Computed properties of La3Zr2N4 (P-3m1)

This crystal was built from Y3Zr2N4 (P-3m1) by replacing Y by La.

How was it computed?
Our DFT code relaxed the cell in r2SCAN, with our DFT code's soft PAW datasets, plane waves to 500 eV, Gaussian smearing of 0.1 eV. That geometry also served for the hybrid HSE06 (our DFT code). A copy was also relaxed with PBEsol (our DFT code) and the machine-learned potential PET-OMAD-S.

Computing times, on virtual CPUs of a shared AMD EPYC server
Method | k-points | One run
r2SCAN (our DFT code) | 10×10×2 | 38 s on 1 CPU
PBEsol (our DFT code) | 10×10×2 | 20 s on 1 CPU
LAK (VASP) | 10×10×2 | not given
OFR2 (VASP) | 10×10×2 | not given
HSE06 (our DFT code) | 10×10×2 | 35 s on 4 CPUs
PET-OMAD-S | n/a | under 1 s on 1 CPU
One run is the wall time to compute the 9-atom cell from scratch, at fixed geometry with those k-points, plus any analysis of its bands, orbitals and charges, which differs between methods.

HSE06 tends to make a metal's bands too wide and its moments too large, so a GGA is often nearer to measurement. The density of states is a broadened average over interpolated bands, and can be 20% or more from the value at the Fermi level itself.

Where are the atoms?
The crystal is trigonal, P-3m1 (No. 164), with a = 3.400 Å, c = 15.592 Å. Its sites are N 2c (0, 0, 0.2650), 2d (1/3, 2/3, 0.1101); La 1a (0, 0, 0), 2d (1/3, 2/3, 0.3696); Zr 2d (2/3, 1/3, 0.1884).

What does the calculation predict?
Property | r2SCAN | HSE06 | PBEsol | PET-OMAD-S
Formation energy (eV/atom) | −1.516 | n/a | −1.470 | −1.365
Volume per atom (Å³) | 17.35 | n/a | 16.78 | 17.06
Density of states at E_F (states/eV per atom) | 0.41 | 0.33 | 0.43 | n/a
Highest phonon at Γ (cm⁻¹) | n/a | n/a | 513 | 496

It has no band gap in r2SCAN. It has none in HSE06 either.

What is known of its stability?
At 0 K, PBEsol finds almost no stiffness against one strain, though PBEsol in the program GPAW finds no imaginary vibration at the zone centre.